Relaxed structures: Ta2NbWSi8

In Ta2NbWSi8, one Ta atom in 8 (site 2 of 2) was replaced by V or Hf. All runs used one cell of 48 atoms, in which the atoms and the lattice relaxed.

Ta2NbWSi8 (P2/m), relaxed in r2SCAN:
{"group": "P2/m", "cell": {"a": 6.536, "b": 3.244, "c": 8.698, "beta": 112.03}, "sites": [["Nb", "1a", 0, 0, 0], ["Si", "2m", 0.1722, 0, 0.335], ["Si", "2m", 0.3372, 0, 0.6652], ["Si", "2n", 0.1653, 0.5, 0.8309], ["Si", "2n", 0.3345, 0.5, 0.1698], ["Ta", "1d", 0.5, 0, 0], ["Ta", "1f", 0, 0.5, 0.5], ["W", "1h", 0.5, 0.5, 0.5]]}

Ta2NbWSi8 (P2/m), relaxed in PBEsol:
{"group": "P2/m", "cell": {"a": 6.512, "b": 3.232, "c": 8.693, "beta": 111.96}, "sites": [["Nb", "1a", 0, 0, 0], ["Si", "2m", 0.1716, 0, 0.3346], ["Si", "2m", 0.337, 0, 0.6655], ["Si", "2n", 0.1651, 0.5, 0.831], ["Si", "2n", 0.3341, 0.5, 0.1694], ["Ta", "1d", 0.5, 0, 0], ["Ta", "1f", 0, 0.5, 0.5], ["W", "1h", 0.5, 0.5, 0.5]]}

V substituting for Ta (site 2 of 2) in Ta2NbWSi8 (P2/m), 1 in 8, relaxed in r2SCAN:
{"group": "C2/m", "cell": {"a": 13.039, "b": 12.951, "c": 8.678, "beta": 112.12}, "sites": [["Nb", "4e", 0.25, 0.25, 0], ["Nb", "4i", 0.2498, 0.5, 0.0002], ["Si", "4i", 0.0846, 0, 0.3308], ["Si", "4i", 0.0861, 0.5, 0.3346], ["Si", "4i", 0.1687, 0, 0.665], ["Si", "4i", 0.1688, 0.5, 0.6658], ["Si", "8j", 0.0807, 0.1222, 0.8337], ["Si", "8j", 0.0829, 0.375, 0.8311], ["Si", "8j", 0.0861, 0.2501, 0.3345], ["Si", "8j", 0.1642, 0.1223, 0.1664], ["Si", "8j", 0.1677, 0.3749, 0.1698], ["Si", "8j", 0.169, 0.25, 0.6659], ["Ta", "2b", 0, 0.5, 0], ["Ta", "4g", 0, 0.2502, 0], ["Ta", "4h", 0, 0.1247, 0.5], ["Ta", "4h", 0, 0.3749, 0.5], ["V", "2a", 0, 0, 0], ["W", "8j", 0.2495, 0.1248, 0.4989]]}

V substituting for Ta (site 2 of 2) in Ta2NbWSi8 (P2/m), 1 in 8, relaxed in PBEsol:
{"group": "C2/m", "cell": {"a": 12.989, "b": 12.902, "c": 8.674, "beta": 112.03}, "sites": [["Nb", "4e", 0.25, 0.25, 0], ["Nb", "4i", 0.2499, 0.5, 0.0002], ["Si", "4i", 0.0844, 0, 0.3307], ["Si", "4i", 0.0858, 0.5, 0.3344], ["Si", "4i", 0.1686, 0, 0.6653], ["Si", "4i", 0.1687, 0.5, 0.6661], ["Si", "8j", 0.081, 0.1223, 0.8337], ["Si", "8j", 0.0831, 0.375, 0.8312], ["Si", "8j", 0.0859, 0.2501, 0.3343], ["Si", "8j", 0.1643, 0.1224, 0.1662], ["Si", "8j", 0.1678, 0.3749, 0.1695], ["Si", "8j", 0.1689, 0.25, 0.6663], ["Ta", "2b", 0, 0.5, 0], ["Ta", "4g", 0, 0.2502, 0], ["Ta", "4h", 0, 0.1248, 0.5], ["Ta", "4h", 0, 0.3749, 0.5], ["V", "2a", 0, 0, 0], ["W", "8j", 0.2495, 0.1248, 0.499]]}

Hf substituting for Ta (site 2 of 2) in Ta2NbWSi8 (P2/m), 1 in 8, relaxed in r2SCAN:
{"group": "C2/m", "cell": {"a": 13.1, "b": 12.962, "c": 8.738, "beta": 112.02}, "sites": [["Hf", "2a", 0, 0, 0], ["Nb", "4e", 0.25, 0.25, 0], ["Nb", "4i", 0.2498, 0, 0.9999], ["Si", "4i", 0.0859, 0.5, 0.335], ["Si", "4i", 0.0874, 0, 0.3375], ["Si", "4i", 0.1683, 0, 0.6645], ["Si", "4i", 0.1684, 0.5, 0.6643], ["Si", "8j", 0.0827, 0.3747, 0.83], ["Si", "8j", 0.0842, 0.1266, 0.8278], ["Si", "8j", 0.0861, 0.2499, 0.3353], ["Si", "8j", 0.1678, 0.3749, 0.1705], ["Si", "8j", 0.1684, 0.2502, 0.6647], ["Si", "8j", 0.1701, 0.1268, 0.1733], ["Ta", "2b", 0, 0.5, 0], ["Ta", "4g", 0, 0.2496, 0], ["Ta", "4h", 0, 0.1252, 0.5], ["Ta", "4h", 0, 0.3753, 0.5], ["W", "8j", 0.2497, 0.3748, 0.4995]]}

Hf substituting for Ta (site 2 of 2) in Ta2NbWSi8 (P2/m), 1 in 8, relaxed in PBEsol:
{"group": "C2/m", "cell": {"a": 13.053, "b": 12.91, "c": 8.733, "beta": 111.95}, "sites": [["Hf", "2a", 0, 0, 0], ["Nb", "4e", 0.25, 0.25, 0], ["Nb", "4i", 0.2499, 0, 0.9999], ["Si", "4i", 0.0857, 0.5, 0.3347], ["Si", "4i", 0.087, 0, 0.337], ["Si", "4i", 0.1683, 0, 0.6648], ["Si", "4i", 0.1683, 0.5, 0.6647], ["Si", "8j", 0.0829, 0.3747, 0.8303], ["Si", "8j", 0.0842, 0.1264, 0.8283], ["Si", "8j", 0.0858, 0.2499, 0.335], ["Si", "8j", 0.1678, 0.3748, 0.1701], ["Si", "8j", 0.1683, 0.2502, 0.665], ["Si", "8j", 0.1699, 0.1266, 0.1726], ["Ta", "2b", 0, 0.5, 0], ["Ta", "4g", 0, 0.2496, 0], ["Ta", "4h", 0, 0.1252, 0.5], ["Ta", "4h", 0, 0.3752, 0.5], ["W", "8j", 0.2497, 0.3748, 0.4995]]}
